Relaxed structures: CoAsO4

Biaxial strain was applied to CoAsO4 in the (100) plane. Positive strain is tensile. Indices refer to the conventional cell of the ordered crystal (C2/m). The atoms and the rest of the lattice relaxed, so that the only stress is the imposed one.

CoAsO4 (C2/m), relaxed in r2SCAN+D3(BJ):
{"group": "C2/m", "cell": {"a": 10.211, "b": 2.824, "c": 4.839, "beta": 117.77}, "sites": [["As", "2d", 0, 0.5, 0.5], ["Co", "2a", 0, 0, 0], ["O", "4i", 0.1018, 0.5, 0.2787], ["O", "4i", 0.1086, 0, 0.7691]]}

CoAsO4 (C2/m), relaxed in HSE06+D3(BJ):
{"group": "C2/m", "cell": {"a": 10.128, "b": 2.804, "c": 4.807, "beta": 117.76}, "sites": [["As", "2d", 0, 0.5, 0.5], ["Co", "2a", 0, 0, 0], ["O", "4i", 0.1016, 0.5, 0.2803], ["O", "4i", 0.1082, 0, 0.7666]]}

CoAsO4 (C2/m), -2.4% biaxial strain in the (100) plane, relaxed in r2SCAN+D3(BJ):
{"group": "C2/m", "cell": {"a": 10.292, "b": 2.756, "c": 4.723, "beta": 116.94}, "sites": [["As", "2d", 0, 0.5, 0.5], ["Co", "2a", 0, 0, 0], ["O", "4i", 0.1032, 0.5, 0.2802], ["O", "4i", 0.1089, 0, 0.7702]]}

CoAsO4 (C2/m), -2.4% biaxial strain in the (100) plane, relaxed in rVV10:
{"group": "C2/m", "cell": {"a": 10.259, "b": 2.831, "c": 4.837, "beta": 117.77}, "sites": [["As", "2d", 0, 0.5, 0.5], ["Co", "2a", 0, 0, 0], ["O", "4i", 0.1057, 0.5, 0.278], ["O", "4i", 0.1124, 0, 0.7778]]}

CoAsO4 (C2/m), -2.4% biaxial strain in the (100) plane, relaxed in r2SCAN+rVV10:
{"group": "C2/m", "cell": {"a": 10.216, "b": 2.756, "c": 4.723, "beta": 116.96}, "sites": [["As", "2d", 0, 0.5, 0.5], ["Co", "2a", 0, 0, 0], ["O", "4i", 0.1041, 0.5, 0.2803], ["O", "4i", 0.1098, 0, 0.7705]]}

CoAsO4 (C2/m), -2.4% biaxial strain in the (100) plane, relaxed in HSE06+D3(BJ):
{"group": "C2/m", "cell": {"a": 10.195, "b": 2.737, "c": 4.692, "beta": 117.1}, "sites": [["As", "2d", 0, 0.5, 0.5], ["Co", "2a", 0, 0, 0], ["O", "4i", 0.1035, 0.5, 0.2823], ["O", "4i", 0.1088, 0, 0.7689]]}

CoAsO4 (C2/m), -1.2% biaxial strain in the (100) plane, relaxed in r2SCAN+D3(BJ):
{"group": "C2/m", "cell": {"a": 10.256, "b": 2.79, "c": 4.781, "beta": 117.41}, "sites": [["As", "2d", 0, 0.5, 0.5], ["Co", "2a", 0, 0, 0], ["O", "4i", 0.1025, 0.5, 0.2796], ["O", "4i", 0.1087, 0, 0.7699]]}

CoAsO4 (C2/m), -1.2% biaxial strain in the (100) plane, relaxed in rVV10:
{"group": "C2/m", "cell": {"a": 10.221, "b": 2.866, "c": 4.896, "beta": 118.27}, "sites": [["As", "2d", 0, 0.5, 0.5], ["Co", "2a", 0, 0, 0], ["O", "4i", 0.1052, 0.5, 0.2773], ["O", "4i", 0.1122, 0, 0.778]]}

CoAsO4 (C2/m), -1.2% biaxial strain in the (100) plane, relaxed in r2SCAN+rVV10:
{"group": "C2/m", "cell": {"a": 10.177, "b": 2.79, "c": 4.781, "beta": 117.46}, "sites": [["As", "2d", 0, 0.5, 0.5], ["Co", "2a", 0, 0, 0], ["O", "4i", 0.1034, 0.5, 0.2798], ["O", "4i", 0.1097, 0, 0.7704]]}

CoAsO4 (C2/m), -1.2% biaxial strain in the (100) plane, relaxed in HSE06+D3(BJ):
{"group": "C2/m", "cell": {"a": 10.17, "b": 2.771, "c": 4.75, "beta": 117.51}, "sites": [["As", "2d", 0, 0.5, 0.5], ["Co", "2a", 0, 0, 0], ["O", "4i", 0.1025, 0.5, 0.2816], ["O", "4i", 0.1084, 0, 0.7681]]}

CoAsO4 (C2/m), +1.2% biaxial strain in the (100) plane, relaxed in r2SCAN+D3(BJ):
{"group": "C2/m", "cell": {"a": 10.177, "b": 2.858, "c": 4.897, "beta": 118.22}, "sites": [["As", "2d", 0, 0.5, 0.5], ["Co", "2a", 0, 0, 0], ["O", "4i", 0.1011, 0.5, 0.2781], ["O", "4i", 0.1084, 0, 0.7688]]}

CoAsO4 (C2/m), +1.2% biaxial strain in the (100) plane, relaxed in rVV10:
{"group": "C2/m", "cell": {"a": 10.137, "b": 2.936, "c": 5.015, "beta": 119.18}, "sites": [["As", "2d", 0, 0.5, 0.5], ["Co", "2a", 0, 0, 0], ["O", "4i", 0.1043, 0.5, 0.2754], ["O", "4i", 0.112, 0, 0.7781]]}

CoAsO4 (C2/m), +1.2% biaxial strain in the (100) plane, relaxed in r2SCAN+rVV10:
{"group": "C2/m", "cell": {"a": 10.101, "b": 2.858, "c": 4.898, "beta": 118.47}, "sites": [["As", "2d", 0, 0.5, 0.5], ["Co", "2a", 0, 0, 0], ["O", "4i", 0.1022, 0.5, 0.2791], ["O", "4i", 0.1096, 0, 0.7701]]}

CoAsO4 (C2/m), +1.2% biaxial strain in the (100) plane, relaxed in HSE06+D3(BJ):
{"group": "C2/m", "cell": {"a": 10.108, "b": 2.838, "c": 4.865, "beta": 118.22}, "sites": [["As", "2d", 0, 0.5, 0.5], ["Co", "2a", 0, 0, 0], ["O", "4i", 0.1006, 0.5, 0.2798], ["O", "4i", 0.1079, 0, 0.766]]}

CoAsO4 (C2/m), +2.4% biaxial strain in the (100) plane, relaxed in r2SCAN+D3(BJ):
{"group": "C2/m", "cell": {"a": 10.145, "b": 2.892, "c": 4.955, "beta": 118.72}, "sites": [["As", "2d", 0, 0.5, 0.5], ["Co", "2a", 0, 0, 0], ["O", "4i", 0.1005, 0.5, 0.2778], ["O", "4i", 0.1084, 0, 0.7686]]}

CoAsO4 (C2/m), +2.4% biaxial strain in the (100) plane, relaxed in rVV10:
{"group": "C2/m", "cell": {"a": 10.098, "b": 2.971, "c": 5.075, "beta": 119.69}, "sites": [["As", "2d", 0, 0.5, 0.5], ["Co", "2a", 0, 0, 0], ["O", "4i", 0.104, 0.5, 0.2746], ["O", "4i", 0.1119, 0, 0.7784]]}

CoAsO4 (C2/m), +2.4% biaxial strain in the (100) plane, relaxed in r2SCAN+rVV10:
{"group": "C2/m", "cell": {"a": 10.063, "b": 2.892, "c": 4.956, "beta": 118.97}, "sites": [["As", "2d", 0, 0.5, 0.5], ["Co", "2a", 0, 0, 0], ["O", "4i", 0.1016, 0.5, 0.2786], ["O", "4i", 0.1095, 0, 0.7699]]}

CoAsO4 (C2/m), +2.4% biaxial strain in the (100) plane, relaxed in HSE06+D3(BJ):
{"group": "C2/m", "cell": {"a": 10.088, "b": 2.872, "c": 4.923, "beta": 118.67}, "sites": [["As", "2d", 0, 0.5, 0.5], ["Co", "2a", 0, 0, 0], ["O", "4i", 0.0996, 0.5, 0.2793], ["O", "4i", 0.1076, 0, 0.7654]]}

CoAsO4 (C2/m), +2.4% biaxial strain in the (100) plane, other dimensions held, relaxed in r2SCAN+D3(BJ):
{"group": "C2/m", "cell": {"a": 10.262, "b": 2.892, "c": 4.955, "beta": 118.3}, "sites": [["As", "2d", 0, 0.5, 0.5], ["Co", "2a", 0, 0, 0], ["O", "4i", 0.099, 0.5, 0.2762], ["O", "4i", 0.1068, 0, 0.7669]]}

CoAsO4 (C2/m), +2.4% biaxial strain in the (100) plane, other dimensions held, relaxed in rVV10:
{"group": "C2/m", "cell": {"a": 10.231, "b": 2.971, "c": 5.075, "beta": 119.26}, "sites": [["As", "2d", 0, 0.5, 0.5], ["Co", "2a", 0, 0, 0], ["O", "4i", 0.1024, 0.5, 0.273], ["O", "4i", 0.1101, 0, 0.7767]]}

CoAsO4 (C2/m), +2.4% biaxial strain in the (100) plane, other dimensions held, relaxed in r2SCAN+rVV10:
{"group": "C2/m", "cell": {"a": 10.193, "b": 2.892, "c": 4.956, "beta": 118.52}, "sites": [["As", "2d", 0, 0.5, 0.5], ["Co", "2a", 0, 0, 0], ["O", "4i", 0.1, 0.5, 0.277], ["O", "4i", 0.1078, 0, 0.7681]]}

CoAsO4 (C2/m), +2.4% biaxial strain in the (100) plane, other dimensions held, relaxed in HSE06+D3(BJ):
{"group": "C2/m", "cell": {"a": 10.193, "b": 2.872, "c": 4.923, "beta": 118.42}, "sites": [["As", "2d", 0, 0.5, 0.5], ["Co", "2a", 0, 0, 0], ["O", "4i", 0.0985, 0.5, 0.2785], ["O", "4i", 0.1063, 0, 0.7644]]}
